PbGe4SiN8 (C2/m)

PbGe4SiN8 was modelled from SnGe4SiN8 (C2/m; itself made from Ge3N4 by substitution) by replacing Sn by Pb.

We optimised the atoms and lattice with plane-wave PBE in VASP, keeping the symmetry. We then ran the hybrid HSE06 (VASP) and r2SCAN (VASP) on the result. For comparison we relaxed it with the machine-learned potential PET-OMat-S.

Computing times, on virtual CPUs of a shared server
Method | k-points | One run
PBE (VASP) | 6×6×6 | 4.9 min on 2 CPUs
r2SCAN (VASP) | 6×6×6 | 2.8 min on 12 CPUs
HSE06 (VASP) | 3×3×3 | 7.1 min on 6 CPUs
PET-OMat-S | n/a | under 1 s on 1 CPU
One run is the wall time to compute the 14-atom cell from scratch, at fixed geometry with those k-points, plus any analysis of its bands, orbitals and charges, which differs between methods.

Spin-orbit coupling is left out of the properties listed below, though the crystal holds Pb.

The crystal is monoclinic (C2/m). Its primitive cell in extended XYZ format, in Å:
14
Lattice="4.2002 3.0058 -2.9682 4.2002 3.0058 2.9682 0.0828 -6.0466 0" pbc="T T T"
N 2.105 -2.864 0
N 6.251 0.041 0
N 4.313 1.321 -1.409
N 4.313 1.321 1.409
N 4.17 -1.356 1.409
N 4.17 -1.356 -1.409
N 6.378 2.829 0
N 2.233 -0.076 0
Si 4.242 -0.018 0
Ge 2.141 -1.52 -1.484
Ge 2.141 -1.52 1.484
Ge 7.398 4.42 0
Ge 1.085 -4.455 0
Pb 4.2 3.006 0

Si has 6 N at 1.95 to 2.01 Å; Pb has 6 N at 2.18 to 2.20 Å.

At 0 K, PET-OMat-S finds no imaginary vibration at the zone centre. In PBE it is unstable against its elements.

Property | Method and value
Band gap (eV) | PBE gives 0.43, HSE06 gives 1.64, r2SCAN gives 0.77
Formation energy (eV/atom) | PBE gives 0.215, PET-OMat-S gives 0.146
Volume per atom (Å³) | PBE gives 10.87, PET-OMat-S gives 10.87
Bulk modulus (GPa) | PET-OMat-S gives 181
Harmonic-mean electron mass (m_e) | PBE gives 0.173

In PBE the gap is direct; the valence edge is mainly N p; the conduction edge is mainly Ge s and N s.